Relaxed structures: SnNCl

A uniaxial stress strained SnNCl along [1-100]. Positive strain is tensile. Indices refer to the conventional cell of the ordered crystal (P3m1). The atoms and the rest of the lattice relaxed, so that the only stress is the imposed one.

SnNCl (P3m1), relaxed in PBE+D3(BJ) (VASP):
{"group": "P3m1", "cell": {"a": 3.41, "c": 5.52}, "sites": [["Cl", "1c", "2/3", "1/3", 0.2755], ["N", "1a", 0, 0, 0.8008], ["Sn", "1b", "1/3", "2/3", 0.9238]]}

SnNCl (P3m1), -1% uniaxial strain along [1-100], relaxed in PBE+D3(BJ) (VASP):
{"group": "Cm", "cell": {"a": 5.848, "b": 3.434, "c": 5.529, "beta": 91.35}, "sites": [["Cl", "2a", 0.1626, 0.5, 0.2757], ["N", "2a", 0.4995, 0.5, 0.8005], ["Sn", "2a", 0.338, 0, 0.9237]]}

SnNCl (P3m1), -2% uniaxial strain along [1-100], relaxed in PBE+D3(BJ) (VASP):
{"group": "Cm", "cell": {"a": 5.79, "b": 3.458, "c": 5.545, "beta": 92.76}, "sites": [["Cl", "2a", 0.1594, 0.5, 0.2765], ["N", "2a", 0.4985, 0.5, 0.8003], ["Sn", "2a", 0.3422, 0, 0.9232]]}

SnNCl (P3m1), -3% uniaxial strain along [1-100], relaxed in PBE+D3(BJ) (VASP):
{"group": "Cm", "cell": {"a": 5.733, "b": 3.482, "c": 5.566, "beta": 94.01}, "sites": [["Cl", "2a", 0.1569, 0.5, 0.2775], ["N", "2a", 0.4973, 0.5, 0.8], ["Sn", "2a", 0.3458, 0, 0.9225]]}

SnNCl (P3m1), -3% uniaxial strain along [1-100], other dimensions held, relaxed in PBE+D3(BJ) (VASP):
{"group": "Cm", "cell": {"a": 5.729, "b": 3.41, "c": 5.52, "beta": 90.0}, "sites": [["Cl", "2a", 0.1555, 0.5, 0.2783], ["N", "2a", 0.0035, 0, 0.7969], ["Sn", "2a", 0.3411, 0, 0.9248]]}
